Computed properties of SrAuCuSi2 (I-4m2)

The starting structure is a calculated one from the Open Quantum Materials Database.

Structure relaxed by r2SCAN in our DFT code. Relaxed separately: the hybrid HSE06 (our DFT code).

Computing times, on virtual CPUs of a shared AMD EPYC server
Method | k-points | One run
r2SCAN (our DFT code) | 10×10×10 | 67 s on 1 CPU
TM (VASP) | 10×10×10 | not given
r2SCAN+SOC (our DFT code) | 10×10×10 | 1.8 min on 1 CPU
HSE12s+SOC (our DFT code) | 8×8×8 | 2.2 min on 16 CPUs
HSE06 (our DFT code) | 8×8×8 | 63 s on 4 CPUs
One run is the wall time to compute the 5-atom cell from scratch, at fixed geometry with those k-points, plus any analysis of its bands, orbitals and charges, which differs between methods.

The plasma energy is the unscreened one, from the bands' slopes on the Fermi surface, which was sampled on a fine grid of its own, and not on the k-mesh. It is not the plasmon's energy, which is shifted by transitions between bands. Among metals that have been measured, Drude fits to optical data mostly come within 10% of such values for simple and noble metals. They are up to about 40% lower for transition metals and their compounds, and lower still for strongly correlated ones. The mean over directions is a root mean square. Spin-orbit coupling can matter with Au: in tests on metals with 5d elements, it lowered the plasma energy by 5% typically and 17% at most. The resistivity is only the part that phonons cause in a perfect, ordered crystal, by the Boltzmann equation with harmonic phonons and no thermal expansion. In tests, half of 74 compounds measured 1.1 to 2 times r2SCAN's value, or 1.2 to 2.1 times PBEsol's, in part from their defects. A quarter measured more, carbides often several times as much, and a few about a third less than was computed. Spin-orbit coupling is left out, and can matter with Au: in tests with Ta, W, Re, Ir and Pt, leaving it out put the resistivity 4 to 36% low. The mean over directions is the inverse of the mean conductivity, and is near a polycrystal's value. HSE06 tends to make a metal's bands too wide and its moments too large, so a GGA is often nearer to measurement.

The crystal is tetragonal (I-4m2). Its primitive cell in extended XYZ format, in Å:
5
Lattice="0 -4.2833 0 -4.2833 0 0 2.1416 -2.1416 -5.0596" pbc="T T T"
Si -2.142 -2.142 -1.203
Si 0 -4.283 -3.856
Cu 0 -2.142 -2.53
Sr 0 0 0
Au -2.142 -4.283 -2.53

At 0 K, r2SCAN finds no imaginary vibration in a supercell of 135 atoms.

Property | r2SCAN | HSE06
Formation energy (eV/atom) | −0.455 | −0.412
Volume per atom (Å³) | 18.57 | 18.68
Resistivity from phonons at 300 K (mean over directions), in μΩ cm | 13.5 | n/a
Drude plasma energy (mean over directions), in eV | 5.55 | n/a

It has no band gap in r2SCAN. It has none in HSE12s+SOC or HSE06 either.